Relaxed structures: MgZn4S5

The amount of P in MgZn4S5 was varied, by putting it in place of one S atom (site 2 of 5) in cells of 30 and 10 atoms. In each cell the atoms and the lattice relaxed.

P substituting for S (site 2 of 5) in MgZn4S5 (R3m), 6.67% P, spin-polarized, relaxed in r2SCAN (VASP):
30
Lattice="-5.8099 -3.3544 0.0186 5.7585 -3.2652 -0.0093 1.8982 1.0959 15.8677" pbc="T T T"
Zn -1.966 -3.332 0.095
Zn 1.898 -3.287 0.132
Zn 0.005 -0.007 0.132
S -1.956 -3.326 2.433
S 1.901 -3.295 2.451
S 0 -0.001 2.451
Zn -3.88 -2.247 3.215
Zn -0.034 -2.216 3.213
Zn 3.826 -2.178 3.197
S -3.887 -2.246 5.543
S -0.03 -2.214 5.544
S 3.824 -2.184 5.525
Zn -0.06 -4.432 6.31
Zn 3.792 -4.396 6.301
Zn 1.902 -1.099 6.313
S -0.075 -4.445 8.642
S 3.774 -4.403 8.632
S 1.892 -1.104 8.647
Zn 1.856 -5.512 9.423
Zn -0.047 -2.224 9.431
Zn 3.816 -2.197 9.413
P -0.112 -2.261 11.727
S 1.832 -5.434 11.785
S 3.871 -2.256 11.775
Mg -2.046 -3.378 12.723
Mg 1.951 -3.242 12.787
Mg 0.07 0.016 12.787
S -2 -3.351 15.193
S 1.882 -3.315 15.22
S 5.731 -3.273 15.211

P substituting for S (site 2 of 5) in MgZn4S5 (R3m), 6.67% P, spin-polarized, relaxed in PBEsol (VASP):
30
Lattice="-5.7215 -3.3033 0.0002 5.7209 -3.3023 -0.0001 1.9068 1.1009 15.8425" pbc="T T T"
Zn -1.906 -3.302 0.101
Zn 1.907 -3.302 0.139
Zn 0.001 0 0.139
S -1.906 -3.302 2.425
S 1.906 -3.302 2.45
S 0 -0.001 2.45
Zn -3.809 -2.205 3.202
Zn -0.005 -2.205 3.211
Zn 3.814 -2.195 3.201
S -3.814 -2.203 5.519
S -0.002 -2.203 5.53
S 3.813 -2.2 5.518
Zn 0 -4.41 6.293
Zn 3.808 -4.4 6.293
Zn 1.91 -1.099 6.294
S 0 -4.412 8.613
S 3.807 -4.4 8.613
S 1.913 -1.098 8.614
Zn -3.814 -2.202 9.39
Zn -0.001 -2.202 9.412
Zn 3.814 -2.201 9.39
S -3.815 -2.202 11.729
P -0.002 -2.203 11.688
S 3.813 -2.202 11.729
Mg -1.937 -3.32 12.745
Mg 1.934 -3.319 12.745
Mg 5.72 -3.27 12.745
S -1.917 -3.309 15.193
S 1.917 -3.309 15.193
S 5.721 -3.29 15.193

P substituting for S (site 2 of 5) in MgZn4S5 (R3m), 20% P, relaxed in r2SCAN (VASP):
10
Lattice="1.8968 3.2854 0 -1.8968 3.2854 0 0 -2.1903 16.2558" pbc="T T T"
Zn 0 0 0.202
S 0 0 2.514
Zn 0 4.381 3.316
S 0 4.381 5.629
Zn 0 2.19 6.436
S 0 2.19 8.754
Zn 0 4.381 9.598
P 0 4.381 11.932
Mg 0 0 13.2
S 0 0 15.635

P substituting for S (site 2 of 5) in MgZn4S5 (R3m), 20% P, relaxed in PBEsol (VASP):
10
Lattice="1.8854 3.2656 0 -1.8854 3.2656 0 0 -2.1771 16.2224" pbc="T T T"
Zn 0 0 0.209
S 0 0 2.513
Zn 0 4.354 3.311
S 0 4.354 5.617
Zn 0 2.177 6.423
S 0 2.177 8.731
Zn 0 4.354 9.565
P 0 4.354 11.889
Mg 0 0 13.181
S 0 0 15.618
